Relaxed structures: CoCu2In2

Hydrostatic pressure was applied to CoCu2In2. The atoms and the lattice relaxed at each pressure.

CoCu2In2 (P3m1), spin-polarized, relaxed in BLYP (VASP):
{"group": "P3m1", "cell": {"a": 4.32, "c": 5.562}, "sites": [["Co", "1b", "1/3", "2/3", 0.1324], ["Cu", "1a", 0, 0, 0.0195], ["Cu", "1c", "2/3", "1/3", 0.8613], ["In", "1b", "1/3", "2/3", 0.6523], ["In", "1c", "2/3", "1/3", 0.3345]]}

CoCu2In2 (P3m1), spin-polarized, relaxed in HSE06 (our DFT code) (doubtful):
{"group": "P3m1", "cell": {"a": 4.233, "c": 5.519}, "sites": [["Co", "1b", "1/3", "2/3", 0.1261], ["Cu", "1a", 0, 0, 0.0141], ["Cu", "1c", "2/3", "1/3", 0.8682], ["In", "1b", "1/3", "2/3", 0.6485], ["In", "1c", "2/3", "1/3", 0.3431]]}

CoCu2In2 (P3m1), spin-polarized, relaxed in HSE12s (our DFT code) (doubtful):
{"group": "P3m1", "cell": {"a": 4.32, "c": 5.466}, "sites": [["Co", "1b", "1/3", "2/3", 0.1415], ["Cu", "1a", 0, 0, 0.9931], ["Cu", "1c", "2/3", "1/3", 0.8622], ["In", "1b", "1/3", "2/3", 0.6553], ["In", "1c", "2/3", "1/3", 0.3478]]}

CoCu2In2 (P3m1), at 4 GPa, spin-polarized, relaxed in PBEsol (our DFT code):
{"group": "P3m1", "cell": {"a": 4.092, "c": 5.289}, "sites": [["Co", "1b", "1/3", "2/3", 0.1341], ["Cu", "1a", 0, 0, 0.0096], ["Cu", "1c", "2/3", "1/3", 0.8648], ["In", "1b", "1/3", "2/3", 0.6511], ["In", "1c", "2/3", "1/3", 0.3405]]}

CoCu2In2 (P3m1), at 4 GPa, spin-polarized, relaxed in BLYP (VASP):
{"group": "P3m1", "cell": {"a": 4.253, "c": 5.453}, "sites": [["Co", "1b", "1/3", "2/3", 0.1361], ["Cu", "1a", 0, 0, 0.0151], ["Cu", "1c", "2/3", "1/3", 0.8601], ["In", "1b", "1/3", "2/3", 0.6518], ["In", "1c", "2/3", "1/3", 0.3368]]}

CoCu2In2 (P3m1), at 4 GPa, spin-polarized, relaxed in r2SCAN (our DFT code) (doubtful):
{"group": "P3m1", "cell": {"a": 4.105, "c": 5.421}, "sites": [["Co", "1b", "1/3", "2/3", 0.1289], ["Cu", "1a", 0, 0, 0.0099], ["Cu", "1c", "2/3", "1/3", 0.8681], ["In", "1b", "1/3", "2/3", 0.65], ["In", "1c", "2/3", "1/3", 0.343]]}

CoCu2In2 (P3m1), at 4 GPa, spin-polarized, relaxed in HSE06 (our DFT code) (doubtful):
{"group": "P3m1", "cell": {"a": 4.163, "c": 5.458}, "sites": [["Co", "1b", "1/3", "2/3", 0.1276], ["Cu", "1a", 0, 0, 0.0115], ["Cu", "1c", "2/3", "1/3", 0.8677], ["In", "1b", "1/3", "2/3", 0.6485], ["In", "1c", "2/3", "1/3", 0.3446]]}

CoCu2In2 (P3m1), at 8 GPa, spin-polarized, relaxed in PBEsol (our DFT code):
{"group": "P3m1", "cell": {"a": 4.053, "c": 5.242}, "sites": [["Co", "1b", "1/3", "2/3", 0.1349], ["Cu", "1a", 0, 0, 0.0082], ["Cu", "1c", "2/3", "1/3", 0.8646], ["In", "1b", "1/3", "2/3", 0.6507], ["In", "1c", "2/3", "1/3", 0.3416]]}

CoCu2In2 (P3m1), at 8 GPa, spin-polarized, relaxed in BLYP (VASP):
{"group": "P3m1", "cell": {"a": 4.198, "c": 5.386}, "sites": [["Co", "1b", "1/3", "2/3", 0.1375], ["Cu", "1a", 0, 0, 0.0125], ["Cu", "1c", "2/3", "1/3", 0.8601], ["In", "1b", "1/3", "2/3", 0.6513], ["In", "1c", "2/3", "1/3", 0.3385]]}

CoCu2In2 (P3m1), at 8 GPa, spin-polarized, relaxed in r2SCAN (our DFT code) (doubtful):
{"group": "P3m1", "cell": {"a": 4.064, "c": 5.365}, "sites": [["Co", "1b", "1/3", "2/3", 0.1298], ["Cu", "1a", 0, 0, 0.0094], ["Cu", "1c", "2/3", "1/3", 0.8672], ["In", "1b", "1/3", "2/3", 0.6494], ["In", "1c", "2/3", "1/3", 0.3441]]}

CoCu2In2 (P3m1), at 8 GPa, spin-polarized, relaxed in HSE06 (our DFT code) (doubtful):
{"group": "P3m1", "cell": {"a": 4.108, "c": 5.408}, "sites": [["Co", "1b", "1/3", "2/3", 0.1287], ["Cu", "1a", 0, 0, 0.0098], ["Cu", "1c", "2/3", "1/3", 0.8674], ["In", "1b", "1/3", "2/3", 0.6485], ["In", "1c", "2/3", "1/3", 0.3456]]}

CoCu2In2 (P3m1), at 8 GPa, spin-polarized, relaxed in HSE12s (our DFT code) (doubtful):
{"group": "P3m1", "cell": {"a": 4.202, "c": 5.367}, "sites": [["Co", "1b", "1/3", "2/3", 0.1348], ["Cu", "1a", 0, 0, 0.9834], ["Cu", "1c", "2/3", "1/3", 0.8739], ["In", "1b", "1/3", "2/3", 0.6494], ["In", "1c", "2/3", "1/3", 0.3585]]}

CoCu2In2 (P3m1), at 16 GPa, spin-polarized, relaxed in PBEsol (our DFT code):
{"group": "P3m1", "cell": {"a": 3.989, "c": 5.166}, "sites": [["Co", "1b", "1/3", "2/3", 0.1358], ["Cu", "1a", 0, 0, 0.0066], ["Cu", "1c", "2/3", "1/3", 0.8642], ["In", "1b", "1/3", "2/3", 0.65], ["In", "1c", "2/3", "1/3", 0.3435]]}

CoCu2In2 (P3m1), at 16 GPa, spin-polarized, relaxed in BLYP (VASP):
{"group": "P3m1", "cell": {"a": 4.111, "c": 5.291}, "sites": [["Co", "1b", "1/3", "2/3", 0.1384], ["Cu", "1a", 0, 0, 0.0093], ["Cu", "1c", "2/3", "1/3", 0.8605], ["In", "1b", "1/3", "2/3", 0.6505], ["In", "1c", "2/3", "1/3", 0.3413]]}

CoCu2In2 (P3m1), at 16 GPa, spin-polarized, relaxed in HSE12s (our DFT code) (doubtful):
{"group": "P3m1", "cell": {"a": 4.098, "c": 5.284}, "sites": [["Co", "1b", "1/3", "2/3", 0.1349], ["Cu", "1a", 0, 0, 0.9882], ["Cu", "1c", "2/3", "1/3", 0.8713], ["In", "1b", "1/3", "2/3", 0.6491], ["In", "1c", "2/3", "1/3", 0.3565]]}
